Relaxed structures: NbMo2S6

Sheets with different numbers of (001) layers were taken from layered NbMo2S6, stacked as in the bulk. Indices refer to the conventional cell of the ordered crystal (Cm). On the hexagonal axes of the simpler crystal in which Nb and Mo aren't told apart, (001) is of the type {0001}. Each sheet stands free in vacuum, and its atoms and in-plane lattice relaxed.

A sheet of NbMo2S6 (Cm), 1 layer, relaxed in PBE+D3(BJ) (GPAW):
9
Lattice="5.5759 -0.0003 0 -2.7878 4.829 0 0 0 16.1011" pbc="T T F"
S 3.68 0 6.495
S 0.948 1.642 6.495
S -1.84 3.187 6.495
Nb 0 0 8.05
Mo 2.788 1.609 8.05
Mo 0 3.219 8.05
S 3.68 0 9.604
S 0.948 1.642 9.604
S -1.84 3.187 9.604

A sheet of NbMo2S6 (Cm), 2 layers, relaxed in PBE+D3(BJ) (GPAW):
18
Lattice="5.5606 -0.0003 0 -2.7801 4.8158 0 0 0 21.9208" pbc="T T F"
S 0.945 1.636 6.463
S 3.725 3.175 6.462
S 0.887 4.813 6.462
Mo 2.779 1.603 8.03
Mo -0.001 3.208 8.03
Nb 2.779 4.813 8.022
S 0.942 1.632 9.577
S 3.722 3.179 9.577
S 0.893 4.813 9.577
S 0.018 0.031 12.343
S 2.798 1.582 12.342
S -0.029 3.214 12.342
Mo 1.856 0.004 13.887
Mo -0.924 1.609 13.887
Nb 1.856 3.214 13.896
S 0.022 0.038 15.457
S 2.802 1.575 15.457
S -0.037 3.214 15.457
